Relaxed structures: In2PAs

Biaxial strain was applied to In2PAs in the (0001) plane. Positive strain is tensile. Indices refer to the conventional cell of the ordered crystal (P3m1). On the cubic axes of the simpler crystal in which P and As aren't told apart, (0001) is of the type {111}. The atoms and the rest of the lattice relaxed, so that the only stress is the imposed one.

In2PAs (P3m1), relaxed in r2SCAN (our DFT code):
{"group": "P3m1", "cell": {"a": 4.247, "c": 20.809}, "sites": [["As", "1b", "1/3", "2/3", 0.7899], ["As", "1c", "2/3", "1/3", 0.4565], ["As", "1c", "2/3", "1/3", 0.9609], ["In", "1a", 0, 0, 0.0052], ["In", "1a", 0, 0, 0.5008], ["In", "1b", "1/3", "2/3", 0.1674], ["In", "1b", "1/3", "2/3", 0.663], ["In", "1c", "2/3", "1/3", 0.3297], ["In", "1c", "2/3", "1/3", 0.8342], ["P", "1a", 0, 0, 0.1282], ["P", "1a", 0, 0, 0.6238], ["P", "1b", "1/3", "2/3", 0.2905]]}

In2PAs (P3m1), +1% biaxial strain in the (0001) plane, relaxed in r2SCAN (our DFT code):
{"group": "P3m1", "cell": {"a": 4.29, "c": 20.689}, "sites": [["As", "1b", "1/3", "2/3", 0.7904], ["As", "1c", "2/3", "1/3", 0.457], ["As", "1c", "2/3", "1/3", 0.9613], ["In", "1a", 0, 0, 0.0047], ["In", "1a", 0, 0, 0.5004], ["In", "1b", "1/3", "2/3", 0.167], ["In", "1b", "1/3", "2/3", 0.6626], ["In", "1c", "2/3", "1/3", 0.3293], ["In", "1c", "2/3", "1/3", 0.8337], ["P", "1a", 0, 0, 0.1285], ["P", "1a", 0, 0, 0.6242], ["P", "1b", "1/3", "2/3", 0.2909]]}

In2PAs (P3m1), +1% biaxial strain in the (0001) plane, relaxed in PBEsol (our DFT code):
{"group": "P3m1", "cell": {"a": 4.272, "c": 20.608}, "sites": [["As", "1b", "1/3", "2/3", 0.7902], ["As", "1c", "2/3", "1/3", 0.4568], ["As", "1c", "2/3", "1/3", 0.9614], ["In", "1a", 0, 0, 0.0051], ["In", "1a", 0, 0, 0.5004], ["In", "1b", "1/3", "2/3", 0.1671], ["In", "1b", "1/3", "2/3", 0.6623], ["In", "1c", "2/3", "1/3", 0.329], ["In", "1c", "2/3", "1/3", 0.8338], ["P", "1a", 0, 0, 0.1288], ["P", "1a", 0, 0, 0.6242], ["P", "1b", "1/3", "2/3", 0.291]]}

In2PAs (P3m1), +1% biaxial strain in the (0001) plane, relaxed in LDA (VASP):
{"group": "P3m1", "cell": {"a": 4.238, "c": 20.436}, "sites": [["As", "1b", "1/3", "2/3", 0.7903], ["As", "1c", "2/3", "1/3", 0.4569], ["As", "1c", "2/3", "1/3", 0.9614], ["In", "1a", 0, 0, 0.005], ["In", "1a", 0, 0, 0.5004], ["In", "1b", "1/3", "2/3", 0.167], ["In", "1b", "1/3", "2/3", 0.6623], ["In", "1c", "2/3", "1/3", 0.3291], ["In", "1c", "2/3", "1/3", 0.8337], ["P", "1a", 0, 0, 0.1288], ["P", "1a", 0, 0, 0.6242], ["P", "1b", "1/3", "2/3", 0.291]]}

In2PAs (P3m1), +2% biaxial strain in the (0001) plane, relaxed in r2SCAN (our DFT code):
{"group": "P3m1", "cell": {"a": 4.332, "c": 20.574}, "sites": [["As", "1b", "1/3", "2/3", 0.7908], ["As", "1c", "2/3", "1/3", 0.4574], ["As", "1c", "2/3", "1/3", 0.9617], ["In", "1a", 0, 0, 0.0043], ["In", "1a", 0, 0, 0.5], ["In", "1b", "1/3", "2/3", 0.1666], ["In", "1b", "1/3", "2/3", 0.6623], ["In", "1c", "2/3", "1/3", 0.3289], ["In", "1c", "2/3", "1/3", 0.8333], ["P", "1a", 0, 0, 0.1288], ["P", "1a", 0, 0, 0.6246], ["P", "1b", "1/3", "2/3", 0.2913]]}

In2PAs (P3m1), +2% biaxial strain in the (0001) plane, relaxed in PBEsol (our DFT code):
{"group": "P3m1", "cell": {"a": 4.314, "c": 20.469}, "sites": [["As", "1b", "1/3", "2/3", 0.7908], ["As", "1c", "2/3", "1/3", 0.4574], ["As", "1c", "2/3", "1/3", 0.9619], ["In", "1a", 0, 0, 0.0044], ["In", "1a", 0, 0, 0.4999], ["In", "1b", "1/3", "2/3", 0.1665], ["In", "1b", "1/3", "2/3", 0.662], ["In", "1c", "2/3", "1/3", 0.3286], ["In", "1c", "2/3", "1/3", 0.8332], ["P", "1a", 0, 0, 0.1291], ["P", "1a", 0, 0, 0.6246], ["P", "1b", "1/3", "2/3", 0.2914]]}

In2PAs (P3m1), +2% biaxial strain in the (0001) plane, relaxed in LDA (VASP):
{"group": "P3m1", "cell": {"a": 4.28, "c": 20.303}, "sites": [["As", "1b", "1/3", "2/3", 0.7909], ["As", "1c", "2/3", "1/3", 0.4575], ["As", "1c", "2/3", "1/3", 0.9619], ["In", "1a", 0, 0, 0.0044], ["In", "1a", 0, 0, 0.4999], ["In", "1b", "1/3", "2/3", 0.1665], ["In", "1b", "1/3", "2/3", 0.662], ["In", "1c", "2/3", "1/3", 0.3287], ["In", "1c", "2/3", "1/3", 0.8332], ["P", "1a", 0, 0, 0.1291], ["P", "1a", 0, 0, 0.6247], ["P", "1b", "1/3", "2/3", 0.2914]]}

In2PAs (P3m1), +3% biaxial strain in the (0001) plane, relaxed in r2SCAN (our DFT code):
{"group": "P3m1", "cell": {"a": 4.375, "c": 20.461}, "sites": [["As", "1b", "1/3", "2/3", 0.7913], ["As", "1c", "2/3", "1/3", 0.4579], ["As", "1c", "2/3", "1/3", 0.9621], ["In", "1a", 0, 0, 0.0038], ["In", "1a", 0, 0, 0.4996], ["In", "1b", "1/3", "2/3", 0.1662], ["In", "1b", "1/3", "2/3", 0.6619], ["In", "1c", "2/3", "1/3", 0.3286], ["In", "1c", "2/3", "1/3", 0.8329], ["P", "1a", 0, 0, 0.1291], ["P", "1a", 0, 0, 0.6249], ["P", "1b", "1/3", "2/3", 0.2917]]}

In2PAs (P3m1), +3% biaxial strain in the (0001) plane, relaxed in PBEsol (our DFT code):
{"group": "P3m1", "cell": {"a": 4.357, "c": 20.354}, "sites": [["As", "1b", "1/3", "2/3", 0.7913], ["As", "1c", "2/3", "1/3", 0.4579], ["As", "1c", "2/3", "1/3", 0.9623], ["In", "1a", 0, 0, 0.004], ["In", "1a", 0, 0, 0.4995], ["In", "1b", "1/3", "2/3", 0.1661], ["In", "1b", "1/3", "2/3", 0.6616], ["In", "1c", "2/3", "1/3", 0.3283], ["In", "1c", "2/3", "1/3", 0.8328], ["P", "1a", 0, 0, 0.1294], ["P", "1a", 0, 0, 0.625], ["P", "1b", "1/3", "2/3", 0.2918]]}

In2PAs (P3m1), +3% biaxial strain in the (0001) plane, relaxed in LDA (VASP):
{"group": "P3m1", "cell": {"a": 4.322, "c": 20.187}, "sites": [["As", "1b", "1/3", "2/3", 0.7913], ["As", "1c", "2/3", "1/3", 0.4579], ["As", "1c", "2/3", "1/3", 0.9623], ["In", "1a", 0, 0, 0.0039], ["In", "1a", 0, 0, 0.4995], ["In", "1b", "1/3", "2/3", 0.1661], ["In", "1b", "1/3", "2/3", 0.6616], ["In", "1c", "2/3", "1/3", 0.3283], ["In", "1c", "2/3", "1/3", 0.8328], ["P", "1a", 0, 0, 0.1294], ["P", "1a", 0, 0, 0.6251], ["P", "1b", "1/3", "2/3", 0.2918]]}

In2PAs (P3m1), +3% biaxial strain in the (0001) plane, other dimensions held, relaxed in r2SCAN (our DFT code):
{"group": "P3m1", "cell": {"a": 4.375, "c": 20.809}, "sites": [["As", "1b", "1/3", "2/3", 0.7908], ["As", "1c", "2/3", "1/3", 0.4574], ["As", "1c", "2/3", "1/3", 0.9617], ["In", "1a", 0, 0, 0.0043], ["In", "1a", 0, 0, 0.5], ["In", "1b", "1/3", "2/3", 0.1667], ["In", "1b", "1/3", "2/3", 0.6624], ["In", "1c", "2/3", "1/3", 0.3291], ["In", "1c", "2/3", "1/3", 0.8334], ["P", "1a", 0, 0, 0.1286], ["P", "1a", 0, 0, 0.6244], ["P", "1b", "1/3", "2/3", 0.2911]]}

In2PAs (P3m1), +3% biaxial strain in the (0001) plane, other dimensions held, relaxed in PBEsol (our DFT code):
{"group": "P3m1", "cell": {"a": 4.357, "c": 20.74}, "sites": [["As", "1b", "1/3", "2/3", 0.7908], ["As", "1c", "2/3", "1/3", 0.4574], ["As", "1c", "2/3", "1/3", 0.9618], ["In", "1a", 0, 0, 0.0045], ["In", "1a", 0, 0, 0.5], ["In", "1b", "1/3", "2/3", 0.1667], ["In", "1b", "1/3", "2/3", 0.6622], ["In", "1c", "2/3", "1/3", 0.3289], ["In", "1c", "2/3", "1/3", 0.8334], ["P", "1a", 0, 0, 0.1288], ["P", "1a", 0, 0, 0.6244], ["P", "1b", "1/3", "2/3", 0.2911]]}

In2PAs (P3m1), +3% biaxial strain in the (0001) plane, other dimensions held, relaxed in LDA (VASP):
{"group": "P3m1", "cell": {"a": 4.322, "c": 20.565}, "sites": [["As", "1b", "1/3", "2/3", 0.7908], ["As", "1c", "2/3", "1/3", 0.4574], ["As", "1c", "2/3", "1/3", 0.9618], ["In", "1a", 0, 0, 0.0045], ["In", "1a", 0, 0, 0.5], ["In", "1b", "1/3", "2/3", 0.1667], ["In", "1b", "1/3", "2/3", 0.6622], ["In", "1c", "2/3", "1/3", 0.3289], ["In", "1c", "2/3", "1/3", 0.8334], ["P", "1a", 0, 0, 0.1288], ["P", "1a", 0, 0, 0.6244], ["P", "1b", "1/3", "2/3", 0.2912]]}
